Crystal record: AlMoPt6 (P4/mmm)

AlMoPt6 was built from MgMoPt6 (P4/mmm) by replacing Mg by Al.

How was it computed?
We optimised the atoms and lattice with plane-wave r2SCAN in our DFT code, keeping the symmetry. For comparison we relaxed it with PBEsol (our DFT code).

Computing times, on virtual CPUs of a shared AMD EPYC server
Method | k-points | One run
r2SCAN (our DFT code) | 10×10×5 | 64 s on 1 CPU
PBEsol (our DFT code) | 10×10×5 | 40 s on 1 CPU
TPSS (VASP) | 10×10×5 | not given
HSE06 (our DFT code) | 8×8×4 | 56 s on 6 CPUs
HSE12 (our DFT code) | 8×8×4 | 54 s on 6 CPUs
PBEsol+DMFT (w2dynamics) | 10×10×6 | not given
One run is the wall time to compute the 8-atom cell from scratch, at fixed geometry with those k-points, plus any analysis of its bands, orbitals and charges, which differs between methods. DMFT's k-points and times are for primitive cells, which can have fewer atoms, and one run covers its bands and all the iterations of its loop.

The resistivity is only the part that phonons cause in a perfect, ordered crystal, by the Boltzmann equation with harmonic phonons and no thermal expansion. In tests, half of 74 compounds measured 1.1 to 2 times r2SCAN's value, or 1.2 to 2.1 times PBEsol's, in part from their defects. A quarter measured more, carbides often several times as much, and a few about a third less than was computed. Spin-orbit coupling is left out, and can matter with Pt: in tests with Ta, W, Re, Ir and Pt, leaving it out put the resistivity 4 to 36% low. The mean over directions is the inverse of the mean conductivity, and is near a polycrystal's value.

What does the calculation predict?
Formation energy (eV/atom): r2SCAN gives −0.463, PBEsol gives −0.464
Volume per atom (Å³): r2SCAN gives 15.03, PBEsol gives 14.82
Resistivity from phonons at 300 K (mean over directions), in μΩ cm: r2SCAN gives 42.1, PBEsol gives 36.6
Bulk modulus (GPa): PBEsol gives 270

It has no band gap in r2SCAN, and the states at the Fermi level are mainly Pt d and Mo d. It has none in HSE06 or HSE12 either. Dynamical mean-field theory (PBEsol+DMFT in w2dynamics; U = 3.2 eV and J = 0.53 eV on Mo d) describes the paramagnet at 600 K. Such results depend on U and J. The paramagnet is a Fermi liquid. It has a mass enhancement of 1.1 and no large unscreened d moment.

What is known of its stability?
At 0 K, r2SCAN finds no imaginary vibration in a supercell of 144 atoms.

Where are the atoms?
data_AlMoPt6
_symmetry_space_group_name_H-M 'P4/mmm'
_symmetry_Int_Tables_number 123
_cell_length_a 3.91
_cell_length_b 3.91
_cell_length_c 7.865
_cell_angle_alpha 90
_cell_angle_beta 90
_cell_angle_gamma 90
loop_
_atom_site_label
_atom_site_fract_x
_atom_site_fract_y
_atom_site_fract_z
Al1 0 0 0
Mo1 0 0 0.5
Pt1 0.5 0.5 0
Pt2 0.5 0.5 0.5
Pt3 0 0.5 0.2524